Trigonal MnCr2O8 from first principles

The starting structure is a calculated one, made by putting other elements into a structure from the Materials Project or the Crystallography Open Database and relaxing it with the learned potential PET-OMat.

The geometry is from r2SCAN+rVV10 (our DFT code, 500 eV cutoff) under symmetry constraints. Single-point runs followed with G0W0@r2SCAN (VASP). Values from rVV10 (our DFT code) follow a separate relaxation.

Computing times, on virtual CPUs of a shared AMD EPYC server
Method | k-points | One run
r2SCAN+rVV10 (our DFT code) | 6×6×4 | 59 s on 1 CPU
r2SCAN+rVV10 (VASP) | 6×6×4 | not given
rVV10 (our DFT code) | 6×6×4 | 49 s on 1 CPU
r2SCAN (our DFT code) | 6×6×4 | 63 s on 1 CPU
mTASK (VASP) | 6×6×4 | not given
HSE06 (our DFT code) | 4×4×3 | 70 s on 2 CPUs
HISS (our DFT code) | 4×4×3 | 1.8 min on 2 CPUs
G0W0@r2SCAN (VASP) | 4×4×3 | not given
PBEsol+DMFT (w2dynamics) | 8×8×6 | not given
One run is the wall time to compute the 11-atom cell from scratch, at fixed geometry with those k-points, plus any analysis of its bands, orbitals and charges, which differs between methods. Semilocal runs correct the energies, forces and stresses of HSE06 (our DFT code) and HISS (our DFT code) for a coarse k-mesh, and a single run's time leaves them out. DMFT's k-points and times are for primitive cells, which can have fewer atoms, and one run covers its bands and all the iterations of its loop.

The G0W0@r2SCAN gap is rough, as its basis and k-mesh aren't fully converged. The formation energy's elemental references include antiferromagnetic fcc Mn. Bulk MnCr2O8 was computed with parallel spins. At its relaxed geometry under rVV10, the lower of two antiparallel starts ends within 15 meV per magnetic atom, so the true order is left open.

Band gap (eV): r2SCAN+rVV10 gives 1.77, G0W0@r2SCAN gives 2.87, rVV10 gives 1.04
Formation energy (eV/atom): r2SCAN+rVV10 gives −1.763, rVV10 gives −1.798
Spin moment per atom (μB): r2SCAN+rVV10 gives 0.27, rVV10 gives 0.27
Volume per atom (Å³): r2SCAN+rVV10 gives 12.86, rVV10 gives 13.37

In r2SCAN+rVV10 the valence edge is mainly O p; the conduction edge is mainly Cr d, Mn d and O p. Dynamical mean-field theory (PBEsol+DMFT in w2dynamics; U = 6.8 eV and J = 0.76 eV on Mn d; a static U of 8 eV on O p) describes the paramagnet at 600 K. Such results depend on U and J, and a gap is typically 0.6 eV off. The paramagnet is an insulator, whose states are 46% Mn d just below the gap and 40% just above. It has a gap of about 1.7 eV and unscreened d moments of up to 2.8 μB.

At 0 K, rVV10 finds no imaginary vibration at the zone centre.

data_MnCr2O8
_symmetry_space_group_name_H-M 'P-3'
_symmetry_Int_Tables_number 147
_cell_length_a 4.978
_cell_length_b 4.978
_cell_length_c 6.589
_cell_angle_alpha 90
_cell_angle_beta 90
_cell_angle_gamma 120
loop_
_atom_site_label
_atom_site_fract_x
_atom_site_fract_y
_atom_site_fract_z
O1 0.3333 0.6667 0.4846
O2 0.047 0.3246 0.1656
Cr1 0.3333 0.6667 0.2473
Mn1 0 0 0